Relaxed structures: W2C

In W2C, one C atom in 9 (site 2 of 2) was replaced by N, F or S. All runs used one cell of 27 atoms, in which the atoms and the lattice relaxed.

W2C (P-31m), relaxed in PBEsol (VASP):
{"group": "P-31m", "cell": {"a": 5.205, "c": 4.742}, "sites": [["C", "1a", 0, 0, 0], ["C", "2d", "1/3", "2/3", 0.5], ["W", "6k", 0, 0.3326, 0.2472]]}

N substituting for C (site 2 of 2) in W2C (P-31m), 1 in 9, relaxed in PBEsol (VASP):
{"group": "R32", "cell": {"a": 9.007, "c": 14.234}, "sites": [["C", "6c", 0, 0, 0.3332], ["C", "9d", 0, 0.6669, 0], ["C", "9e", 0, 0.3327, 0.5], ["N", "3a", 0, 0, 0], ["W", "18f", 0.108, 0.2244, 0.0834], ["W", "18f", 0.1104, 0.5551, 0.0841], ["W", "18f", 0.1105, 0.5551, 0.4174]]}

F substituting for C (site 2 of 2) in W2C (P-31m), 1 in 9, relaxed in PBEsol (VASP):
{"group": "R3", "cell": {"a": 9.094, "c": 14.208}, "sites": [["C", "3a", 0, 0, 0.1562], ["C", "3a", 0, 0, 0.493], ["C", "9b", 0.0006, 0.3291, 0.6618], ["C", "9b", 0.0079, 0.6685, 0.1575], ["F", "3a", 0, 0, 0.941], ["W", "9b", 0.0817, 0.5411, 0.5718], ["W", "9b", 0.1093, 0.8875, 0.5783], ["W", "9b", 0.1094, 0.5534, 0.9111], ["W", "9b", 0.2145, 0.1078, 0.7442], ["W", "9b", 0.2146, 0.4352, 0.7474], ["W", "9b", 0.2202, 0.4452, 0.0756]]}

S substituting for C (site 2 of 2) in W2C (P-31m), 1 in 9, relaxed in PBEsol (VASP):
{"group": "R32", "cell": {"a": 9.134, "c": 14.27}, "sites": [["C", "6c", 0, 0, 0.3296], ["C", "9d", 0, 0.6606, 0], ["C", "9e", 0, 0.3339, 0.5], ["S", "3a", 0, 0, 0], ["W", "18f", 0.091, 0.5497, 0.7547], ["W", "18f", 0.1061, 0.2205, 0.4153], ["W", "18f", 0.1098, 0.8873, 0.7517]]}

S substituting for C (site 2 of 2) in W2C (P-31m), 1 in 9, relaxed in r2SCAN+rVV10 (VASP):
{"group": "R32", "cell": {"a": 9.154, "c": 14.245}, "sites": [["C", "6c", 0, 0, 0.3294], ["C", "9d", 0, 0.6603, 0], ["C", "9e", 0, 0.3346, 0.5], ["S", "3a", 0, 0, 0], ["W", "18f", 0.0909, 0.5504, 0.7554], ["W", "18f", 0.1061, 0.2202, 0.4157], ["W", "18f", 0.1085, 0.8866, 0.7521]]}
